Magnetic moments of Ba2VO4 (P21/c)

The starting structure is Materials Project mp-19096.

Method
VASP relaxed the atoms and the lattice in PBE+U, with PBE PAW potentials (O, V_pv, Ba_sv_GW), a 520 eV cutoff, Gaussian smearing of 0.05 eV, U = 3.25 eV on V d and 4×3×2 k-points along the computed cell's own vectors. r2SCAN was run once at that geometry, with no U, from the same starting spins. The spins are collinear and spin–orbit coupling is left out, so no moment has an orbital part. An atom's moment is the part within a sphere round it, so the atoms' moments needn't add up to the cell's. In a test, such moments on V to Ni lay typically 0.2 to 0.4 μB from measured ordered moments. In a test, a search of spin orders like the one below ended with antiparallel spins for three in four known antiferromagnets, and with parallel ones for seven in eight ferromagnets.

Computing times, on virtual CPUs of a shared server
Method | k-points | Work | Runs | Total CPU time
PBE+U (VASP) | 4×3×2 | 1 cell of 28 atoms, relaxed | 6 | 6.7 h
r2SCAN (VASP) | 4×3×2 | 1 cell of 28 atoms, fixed geometry | 1 | 1.9 h
A total includes any relaxation, mostly from another method's geometry, and further runs for band edges, spin states, other properties or references, whose cells and meshes can differ.

The PBE+U formation energy is against the pure elements, each relaxed by the same method but with no U on V. It includes the fitted corrections of Wang et al. (2021) that the Materials Project uses: −0.687 eV for each O and −1.700 eV for each V. In a test on known compounds, such values lay typically 0.05 eV per atom from measured enthalpies, and over 0.18 in one case of ten. It doesn't show whether the crystal is stable against other compounds.

Structure
The crystal is monoclinic (P21/c). Its 28-atom cell in extended XYZ format, in Å:
28
Lattice="6.2375 0 0.0373 0 7.7522 0 -5.4664 0 10.3743" pbc="T T T"
O 3.207 5.818 1.856
O 0.298 1.942 3.368
O -2.436 1.934 8.555
O 0.474 5.81 7.044
O 0.146 6.408 1.39
O 3.358 2.532 3.834
O 0.625 1.344 9.021
O -2.587 5.221 6.577
O -3.437 6.406 9.631
O 1.475 2.53 5.967
O 4.208 1.346 0.78
O -0.704 5.223 4.444
O -1.412 0.066 5.992
O -0.55 3.943 9.607
O 2.183 7.686 4.42
O 1.321 3.81 0.805
V 1.689 5.577 0.869
V 1.816 1.701 4.355
V -0.918 2.176 9.542
V -1.045 6.052 6.056
Ba -4.247 3.921 8.31
Ba 2.285 0.045 7.289
Ba 5.018 3.831 2.102
Ba -1.514 7.708 3.123
Ba 1.537 1.239 0.759
Ba 1.968 5.115 4.465
Ba -0.765 6.513 9.652
Ba -1.197 2.637 5.946

Spin moments in μB, in the same order of atoms:
PBE+U: 0.00 0.00 0.00 0.00 −0.01 −0.01 −0.01 −0.01 0.00 0.00 0.00 0.00 −0.01 −0.01 −0.01 −0.01 0.95 0.95 0.95 0.95 0.00 0.00 0.00 0.00 0.00 0.00 0.00 0.00
r2SCAN: 0.00 0.00 0.00 0.00 0.00 0.00 0.00 0.00 0.01 0.01 0.01 0.01 0.00 0.00 0.00 0.00 0.90 0.90 0.90 0.90 0.00 0.00 0.00 0.00 0.00 0.00 0.00 0.00

Results
Net spin moment of the 28-atom cell: PBE+U gives 4.00 μB, r2SCAN gives 4.00 μB
Formation energy: PBE+U gives −2.970 eV/atom
Volume: PBE+U gives 17.97 Å³ per atom

In PBE+U the state given has parallel spins, and a gap at the computed k-points. Its spins started with sizes of 3 μB on V. The crystal was first relaxed from a start with parallel spins, and two other patterns of signs were then tried at that geometry. The first state is the one given. The nearest other had antiparallel spins that cancel, and lay within 1 meV per atom of V of it, above or below. So small a difference leaves the true order open. The relaxation kept the symmetry of the atoms and their starting spins. Any distortions of under 0.02 Å were then averaged out.